Relaxed structures: MgCdSeTe

In MgCdSeTe, one Cd atom in 16 was replaced by Hg or Bi. All runs used one cell of 64 atoms, in which the atoms and the lattice relaxed.

Hg substituting for Cd in MgCdSeTe (R3m), 1 in 16, relaxed in r2SCAN:
{"group": "R3m", "cell": {"a": 17.72, "c": 21.756}, "sites": [["Cd", "9b", 0.0002, 0.5001, 0.2632], ["Cd", "9b", 0.0833, 0.1666, 0.93], ["Cd", "9b", 0.1665, 0.0832, 0.5965], ["Cd", "18c", 0.0003, 0.2505, 0.2636], ["Hg", "3a", 0, 0, 0.2612], ["Mg", "3a", 0, 0, 0.75], ["Mg", "9b", 0, 0.5, 0.75], ["Mg", "9b", 0.0832, 0.1663, 0.4163], ["Mg", "9b", 0.1667, 0.0834, 0.0832], ["Mg", "18c", 0.0834, 0.4167, 0.4167], ["Se", "3a", 0, 0, 0.3857], ["Se", "9b", 0.0001, 0.5, 0.3856], ["Se", "9b", 0.0833, 0.1666, 0.0524], ["Se", "9b", 0.1666, 0.0833, 0.7189], ["Se", "18c", 0, 0.2501, 0.3858], ["Te", "3a", 0, 0, 0.879], ["Te", "9b", 0.0833, 0.1666, 0.5454], ["Te", "9b", 0.1667, 0.3334, 0.2124], ["Te", "9b", 0.1682, 0.0841, 0.2122], ["Te", "18c", 0.0834, 0.4167, 0.5457]]}

Hg substituting for Cd in MgCdSeTe (R3m), 1 in 16, relaxed in PBEsol:
{"group": "R3m", "cell": {"a": 17.643, "c": 21.53}, "sites": [["Cd", "9b", 0.0833, 0.1665, 0.6536], ["Cd", "9b", 0.1666, 0.0833, 0.3201], ["Cd", "9b", 0.1668, 0.3336, 0.3203], ["Cd", "18c", 0.083, 0.4161, 0.6533], ["Hg", "3a", 0, 0, 0.9889], ["Mg", "3a", 0, 0, 0.5004], ["Mg", "9b", 0.0834, 0.1668, 0.1672], ["Mg", "9b", 0.1664, 0.0832, 0.8341], ["Mg", "9b", 0.1667, 0.3334, 0.8337], ["Mg", "18c", 0.0834, 0.4168, 0.167], ["Se", "3a", 0, 0, 0.8645], ["Se", "9b", 0.0833, 0.1666, 0.5311], ["Se", "9b", 0.1666, 0.0833, 0.1976], ["Se", "9b", 0.1667, 0.3335, 0.1978], ["Se", "18c", 0.0833, 0.4166, 0.5309], ["Te", "3a", 0, 0, 0.3704], ["Te", "9b", 0, 0.5, 0.3704], ["Te", "9b", 0.0841, 0.1683, 0.0372], ["Te", "9b", 0.1666, 0.0833, 0.704], ["Te", "18c", 0.0001, 0.2499, 0.3704]]}

Bi substituting for Cd in MgCdSeTe (R3m), 1 in 16, spin-polarized, relaxed in r2SCAN:
{"group": "R3m", "cell": {"a": 17.699, "c": 21.985}, "sites": [["Bi", "3a", 0, 0, 0.2777], ["Cd", "9b", 0.0837, 0.1673, 0.9277], ["Cd", "9b", 0.1675, 0.0838, 0.5977], ["Cd", "9b", 0.1679, 0.3359, 0.5978], ["Cd", "18c", 0.0006, 0.2495, 0.2629], ["Mg", "3a", 0, 0, 0.7496], ["Mg", "9b", 0.0851, 0.1702, 0.422], ["Mg", "9b", 0.166, 0.083, 0.0784], ["Mg", "9b", 0.1668, 0.3335, 0.0827], ["Mg", "18c", 0.0829, 0.416, 0.4164], ["Se", "3a", 0, 0, 0.4102], ["Se", "9b", 0.0837, 0.1674, 0.0493], ["Se", "9b", 0.1668, 0.3336, 0.7186], ["Se", "9b", 0.1673, 0.0837, 0.719], ["Se", "18c", 0, 0.2492, 0.3844], ["Te", "3a", 0, 0, 0.8776], ["Te", "9b", 0, 0.5, 0.8778], ["Te", "9b", 0.0844, 0.1688, 0.5493], ["Te", "9b", 0.1695, 0.0847, 0.2065], ["Te", "18c", 0.0001, 0.251, 0.878]]}

Bi substituting for Cd in MgCdSeTe (R3m), 1 in 16, spin-polarized, relaxed in PBEsol:
{"group": "R3m", "cell": {"a": 17.623, "c": 21.742}, "sites": [["Bi", "3a", 0, 0, 0.278], ["Cd", "9b", 0.0836, 0.1673, 0.9275], ["Cd", "9b", 0.1672, 0.0836, 0.5974], ["Cd", "9b", 0.1677, 0.3355, 0.598], ["Cd", "18c", 0.0007, 0.2498, 0.2625], ["Mg", "3a", 0, 0, 0.7491], ["Mg", "9b", 0.0853, 0.1706, 0.4212], ["Mg", "9b", 0.1658, 0.0829, 0.078], ["Mg", "9b", 0.1668, 0.3336, 0.0824], ["Mg", "18c", 0.0829, 0.416, 0.4161], ["Se", "3a", 0, 0, 0.4117], ["Se", "9b", 0.0837, 0.1674, 0.0492], ["Se", "9b", 0.1668, 0.3336, 0.7191], ["Se", "9b", 0.1673, 0.0837, 0.7189], ["Se", "18c", 0.084, 0.4173, 0.0507], ["Te", "3a", 0, 0, 0.8782], ["Te", "9b", 0.0844, 0.1687, 0.5495], ["Te", "9b", 0.1668, 0.3335, 0.2116], ["Te", "9b", 0.1695, 0.0848, 0.2072], ["Te", "18c", 0.0825, 0.4157, 0.5453]]}
